Co6Zn3Al2Ga (Cmmm)

This crystal was built from Ir2ZnAl (P4/mmm) by replacing 33.3% of the Al by Ga in an ordered pattern, then replacing Ir by Co.

Structure relaxed by r2SCAN in our DFT code. Relaxed separately: the hybrid HSE06 (our DFT code), PBEsol (our DFT code) and the machine-learned potential PET-OMat-S.

Computing times, on virtual CPUs of a shared AMD EPYC server
Method | k-points | One run
r2SCAN (our DFT code) | 8×6×8 | 2.8 min on 1 CPU
r2SCAN (VASP) | 8×6×8 | not given
PBEsol (our DFT code) | 8×6×8 | 89 s on 1 CPU
r2SCAN (our DFT code, second run) | 8×6×8 | 99 s on 1 CPU
HSE12 (our DFT code) | 8×6×8 | 94 s on 12 CPUs
HSE06 (our DFT code) | 8×6×8 | 46 s on 12 CPUs
PET-OMat-S | n/a | under 1 s on 1 CPU
One run is the wall time to compute the 12-atom cell from scratch, at fixed geometry with those k-points, plus any analysis of its bands, orbitals and charges, which differs between methods.

The properties listed below are for a state with no moment on Co. HSE06 tends to make a metal's bands too wide and its moments too large, so a GGA is often nearer to measurement. The density of states is a broadened average over interpolated bands, and can be 20% or more from the value at the Fermi level itself.

{"space_group": "Cmmm (No. 65)", "abc_angstrom": [4, 12.001, 5.671], "angles": [90, 90, 90], "sites": [["Ga", "2c", 0, 0.5, 0.5], ["Al", "4j", 0, 0.168, 0.5], ["Zn", "2b", 0, 0.5, 0], ["Zn", "4i", 0, 0.1669, 0], ["Co", "4k", 0, 0, 0.2548], ["Co", "8n", 0, 0.3336, 0.2542]]}

At 0 K, PBEsol finds no imaginary vibration at the zone centre.

Property | r2SCAN | HSE06 | PBEsol | PET-OMat-S
Formation energy (eV/atom) | −0.165 | −0.025 | −0.278 | −0.257
Volume per atom (Å³) | 11.34 | 11.36 | 11.28 | 11.79
Bulk modulus (GPa) | n/a | n/a | 192 | 166
Density of states within 0.4 eV of E_F (states/eV per atom) | 0.62 | 0.29 | 0.89 | n/a
Shear modulus (GPa) | n/a | n/a | 103 | 91
Debye temperature from elasticity (K) | n/a | n/a | 522 | 494
Highest phonon at Γ (cm⁻¹) | n/a | n/a | 372 | 354

It has no band gap in r2SCAN, and the states at the Fermi level are mainly Co d. It has none in HSE12 or HSE06 either.